Relaxed structures: CaCu6Sb4

One point defect at a time was put into CaCu6Sb4: Cu vacancy (10-fold site); Cu vacancy (7-fold site); Sb vacancy (9-fold site). The perfect cell has 33 atoms. Its lattice was held, and the atoms relaxed.

CaCu6Sb4 (P3), relaxed in r2SCAN:
{"group": "P3", "cell": {"a": 7.585, "c": 4.063}, "sites": [["Ca", "1a", 0, 0, 0.0002], ["Cu", "3d", 0.109, 0.6982, 0.4997], ["Cu", "3d", 0.489, 0.3723, 0.0002], ["Sb", "1b", "1/3", "2/3", 0.0001], ["Sb", "3d", 0.3694, 0.0937, 0.5001]]}

CaCu6Sb4 (P3), relaxed in PBEsol:
{"group": "P3", "cell": {"a": 7.526, "c": 4.026}, "sites": [["Ca", "1a", 0, 0, 0.9998], ["Cu", "3d", 0.1072, 0.4068, 0.5003], ["Cu", "3d", 0.4872, 0.1174, 0.9998], ["Sb", "1b", "1/3", "2/3", 0], ["Sb", "3d", 0.3715, 0.28, 0.4999]]}

A neutral Cu vacancy (10-fold site) in CaCu6Sb4 (P3), 33-atom cell, relaxed in r2SCAN:
32
Lattice="7.5846 0 4.0631 -3.7923 6.5685 4.0631 -3.7923 -6.5685 4.0631" pbc="T T T"
Sb 2.474 0.601 2.013
Sb -1.755 1.829 2.037
Sb -0.686 -2.447 2.083
Sb 3.771 -2.15 4.045
Cu -1.482 -4.101 4.06
Ca -0.014 -0.009 4.064
Ca 7.551 -0.012 4.061
Cu -3.255 0.755 4.066
Cu 4.344 0.771 4.062
Cu 2.298 2.443 4.06
Cu -2.846 3.35 4.074
Sb 0.021 4.374 4.075
Sb 2.031 -4.726 6.072
Cu -3.059 -3.882 6.093
Cu 4.507 -3.838 6.079
Sb -0.698 -2.461 6.055
Cu -5.62 -1.965 6.113
Cu 1.95 -2.024 6.08
Cu -2.703 -0.729 6.109
Cu 4.914 -0.716 6.078
Sb -5.126 0.64 6.116
Sb 2.457 0.579 6.089
Sb -1.765 1.821 6.11
Cu 0.729 2.664 6.107
Sb 3.09 4.123 6.094
Cu -1.834 4.548 6.091
Cu 1.128 5.874 6.093
Cu 0.955 -3.204 8.129
Sb 3.784 -2.175 8.128
Ca -0.016 -0.005 8.118
Cu -3.217 0.808 8.126
Cu 2.29 2.459 8.136

A neutral Cu vacancy (10-fold site) in CaCu6Sb4 (P3), 33-atom cell, relaxed in PBEsol:
32
Lattice="7.5265 0 4.0262 -3.7632 6.5181 4.0262 -3.7632 -6.5181 4.0262" pbc="T T T"
Sb 2.47 0.582 2.006
Sb -1.745 1.844 2.017
Sb -0.691 -2.444 2.09
Cu -1.483 -4.114 4.024
Sb 3.757 -2.138 4.015
Ca -0.022 0.027 4.032
Ca 7.491 -0.012 4.025
Cu -3.216 0.763 4.032
Cu 4.329 0.777 4.026
Cu 2.279 2.421 4.02
Cu -2.834 3.345 4.043
Sb 0.016 4.343 4.033
Sb 2.005 -4.662 5.999
Cu -3.037 -3.869 6.038
Cu 4.471 -3.846 6.029
Sb -0.695 -2.46 5.972
Cu 1.922 -1.986 6.01
Cu -2.648 -0.719 6.04
Cu 4.9 -0.7 6.031
Sb 2.464 0.572 6.034
Cu 0.714 2.62 6.047
Sb 3.043 4.078 6.038
Cu 1.138 5.838 6.044
Cu -5.603 -1.939 6.053
Sb -5.067 0.613 6.05
Sb -1.767 1.842 6.077
Cu -1.833 4.531 6.052
Cu 0.943 -3.163 8.047
Ca -0.017 -0.013 8.037
Sb 3.753 -2.167 8.052
Cu -3.195 0.775 8.051
Cu 2.267 2.434 8.064

A neutral Cu vacancy (7-fold site) in CaCu6Sb4 (P3), 33-atom cell, relaxed in r2SCAN:
32
Lattice="7.5846 0 4.0631 -3.7923 6.5685 4.0631 -3.7923 -6.5685 4.0631" pbc="T T T"
Sb -0.656 -2.442 2.049
Sb 2.429 0.598 2.045
Sb -1.758 1.825 2.018
Ca -0.009 -0.003 4.046
Cu -3.321 0.758 4.044
Cu 2.273 2.493 4.05
Cu -1.473 -4.098 4.102
Cu 1 -3.232 4.089
Sb 3.827 -2.213 4.104
Sb -3.795 -2.11 4.07
Cu 4.293 0.77 4.077
Cu -2.858 3.333 4.061
Ca -3.769 6.556 4.065
Cu 0.637 2.768 6.039
Sb 2.044 -4.754 6.115
Cu 4.563 -3.927 6.15
Cu -3.064 -3.796 6.082
Sb -0.699 -2.38 6.093
Cu -5.615 -1.998 6.083
Cu 2 -1.99 6.11
Cu 4.905 -0.699 6.106
Sb -5.055 0.589 6.101
Sb 2.395 0.658 6.076
Sb -1.828 1.674 6.094
Sb 3.095 4.155 6.083
Cu -1.694 4.4 6.077
Cu 1.07 5.859 6.103
Cu 0.951 -3.218 8.1
Sb -3.791 -2.101 8.069
Ca 0.036 0.007 8.142
Cu -3.289 0.739 8.139
Cu 2.24 2.476 8.103

A neutral Cu vacancy (7-fold site) in CaCu6Sb4 (P3), 33-atom cell, relaxed in PBEsol:
32
Lattice="7.5265 0 4.0262 -3.7632 6.5181 4.0262 -3.7632 -6.5181 4.0262" pbc="T T T"
Sb -0.662 -2.444 2.031
Sb 2.438 0.577 2.018
Sb -1.744 1.838 1.995
Cu 0.987 -3.189 4.048
Ca 0.012 -0.001 3.996
Cu -3.261 0.74 4.008
Cu 4.269 0.772 4.042
Cu 2.238 2.457 4.01
Cu -2.832 3.308 4.03
Cu -1.447 -4.092 4.061
Sb 3.783 -2.201 4.094
Cu -3.044 -3.812 6.007
Sb -0.767 -2.334 6.033
Cu -5.604 -1.968 6.027
Cu 4.909 -0.684 6.041
Sb -4.983 0.565 6.049
Sb 2.405 0.642 6.026
Sb -1.79 1.672 6.034
Cu 0.63 2.75 5.993
Sb 3.043 4.105 6.036
Cu -1.679 4.395 6.018
Sb 2.016 -4.682 6.068
Cu 4.527 -3.931 6.1
Cu 1.916 -1.94 6.059
Cu 1.072 5.808 6.061
Cu 0.905 -3.17 8.026
Sb -3.745 -2.077 7.973
Sb 3.749 -2.093 8.047
Ca -7.505 -0.015 8.048
Cu 2.229 2.43 8.037
Ca 0.042 0.013 8.086
Cu -3.222 0.734 8.066

A neutral Sb vacancy (9-fold site) in CaCu6Sb4 (P3), 33-atom cell, relaxed in r2SCAN:
{"group": "R3", "cell": {"a": 13.137, "c": 12.189}, "sites": [["Ca", "9b", 0.0008, 0.6739, 0.3327], ["Cu", "9b", 0.0459, 0.249, 0.6645], ["Cu", "9b", 0.0551, 0.2532, 0.338], ["Cu", "9b", 0.0588, 0.2657, 0.9964], ["Cu", "9b", 0.0644, 0.8997, 0.503], ["Cu", "9b", 0.0691, 0.9032, 0.1673], ["Cu", "9b", 0.074, 0.8933, 0.8305], ["Sb", "3a", 0, 0, 0.333], ["Sb", "3a", 0, 0, 0.6769], ["Sb", "9b", 0.1781, 0.3983, 0.1674], ["Sb", "9b", 0.1875, 0.4093, 0.5106], ["Sb", "9b", 0.1876, 0.4106, 0.8197]]}

A neutral Sb vacancy (9-fold site) in CaCu6Sb4 (P3), 33-atom cell, relaxed in PBEsol:
{"group": "R3", "cell": {"a": 13.036, "c": 12.079}, "sites": [["Ca", "9b", 0.0011, 0.6734, 0.6662], ["Cu", "9b", 0.0456, 0.2488, 0.9992], ["Cu", "9b", 0.0546, 0.2516, 0.6699], ["Cu", "9b", 0.0592, 0.2654, 0.33], ["Cu", "9b", 0.0643, 0.899, 0.8366], ["Cu", "9b", 0.0671, 0.9031, 0.4972], ["Cu", "9b", 0.0716, 0.8933, 0.166], ["Sb", "3a", 0, 0, 0.0094], ["Sb", "3a", 0, 0, 0.6661], ["Sb", "9b", 0.178, 0.3987, 0.5007], ["Sb", "9b", 0.1853, 0.4079, 0.8435], ["Sb", "9b", 0.1854, 0.4093, 0.1544]]}
